Relaxed structures: Sn2SSe

Sheets with different numbers of (001) layers were taken from layered Sn2SSe, stacked as in the bulk. Indices refer to the conventional cell of the ordered crystal (Amm2). Each sheet stands free in vacuum, and its atoms and in-plane lattice relaxed.

A sheet of Sn2SSe (Amm2), 1 layer, relaxed in r2SCAN+rVV10 (VASP):
4
Lattice="4.1785 0 0 0 4.1785 0 0 0 15.8866" pbc="T T F"
Sn 2.089 0 6.515
S 0 2.089 6.83
Se 2.089 0 9.179
Sn 0 2.089 9.388

A sheet of Sn2SSe (Amm2), 2 layers, relaxed in r2SCAN+rVV10 (VASP):
8
Lattice="4.1745 0 0 0 4.1683 0 0 0 21.6882" pbc="T T F"
Sn 2.087 0 6.491
S 0 2.084 6.814
Se 2.087 0 9.165
Sn 0 2.084 9.39
Sn 0 0 12.333
S 2.087 2.084 12.626
Se 0 0 15.014
Sn 2.087 2.084 15.197

A sheet of Sn2SSe (Amm2), 3 layers, relaxed in r2SCAN+rVV10 (VASP):
12
Lattice="4.1728 0 0 0 4.1649 0 0 0 27.4898" pbc="T T F"
Sn 2.086 0 6.469
S 0 2.082 6.793
Se 2.086 0 9.143
Sn 0 2.082 9.37
Sn 0 0 12.312
S 2.086 2.082 12.616
Se 0 0 14.999
Sn 2.086 2.082 15.202
Sn 2.086 0 18.154
S 0 2.082 18.446
Se 2.086 0 20.835
Sn 0 2.082 21.017

A sheet of Sn2SSe (Amm2), 3 layers, relaxed in rev-vdW-DF2 (VASP):
12
Lattice="4.1913 0 0 0 4.1995 0 0 0 27.4898" pbc="T T F"
Sn 2.096 0 6.508
S 0 2.1 6.778
Se 2.096 0 9.219
Sn 0 2.1 9.383
Sn 0 0 12.317
S 2.096 2.1 12.576
Se 0 0 15.04
Sn 2.096 2.1 15.191
Sn 2.096 0 18.14
S 0 2.1 18.371
Se 2.096 0 20.86
Sn 0 2.1 20.971
